Hexagonal LiHgC12 from first principles

This crystal was built from LiMgC12 (P6/mmm; itself made from LiC6 by substitution) by replacing Mg by Zn, then replacing Zn by Hg. Relaxed with PBE (VASP) in place of PBE (our DFT code), this cell has proportions that differ by 3%, so its geometry is uncertain.

Our DFT code relaxed the cell in PBE, with our DFT code's soft PAW datasets, plane waves to 420 eV, Gaussian smearing of 0.1 eV. A copy was also relaxed with the machine-learned potential MACE-MPA-0 and r2SCAN (our DFT code).

Computing times, on virtual CPUs of a shared Intel Xeon (Granite Rapids) server
Method | k-points | One run
PBE (our DFT code) | 8×8×3 | 59 s on 1 CPU
r2SCAN (our DFT code) | 8×8×3 | 72 s on 1 CPU
MACE-MPA-0 | n/a | 1 s on 1 CPU
One run is the wall time to compute the 14-atom cell from scratch, at fixed geometry with those k-points, plus any analysis of its bands, orbitals and charges, which differs between methods.

The density of states is a broadened average over interpolated bands, and can be 20% or more from the value at the Fermi level itself. The formation energy's elemental references include diamond-cubic C.

Property | PBE | MACE-MPA-0 | r2SCAN
Formation energy (eV/atom) | −0.116 | −0.096 | −0.094
Volume per atom (Å³) | 13.87 | 12.31 | 12.01
Density of states within 0.4 eV of E_F (states/eV per atom) | 0.13 | n/a | 0.13
Highest phonon at Γ (cm⁻¹) | 1387 | 1423 | n/a

It has no band gap in PBE, and the states at the Fermi level are mainly C p. In VASP, PBE gives a volume per atom of 13.47 Å³. PBEsol in the program Quantum ESPRESSO has no result, as it relaxes the crystal to another structure. The tight-binding model GFN1-xTB has no result, as it relaxes the parent to another structure.

At 0 K, PBE finds almost no stiffness against one strain.

data_LiHgC12
_symmetry_space_group_name_H-M 'P6/mmm'
_symmetry_Int_Tables_number 191
_cell_length_a 4.297
_cell_length_b 4.297
_cell_length_c 12.141
_cell_angle_alpha 90
_cell_angle_beta 90
_cell_angle_gamma 120
loop_
_atom_site_label
_atom_site_fract_x
_atom_site_fract_y
_atom_site_fract_z
Li1 0 0 0.5
C1 0 0.3333 0.343
Hg1 0 0 0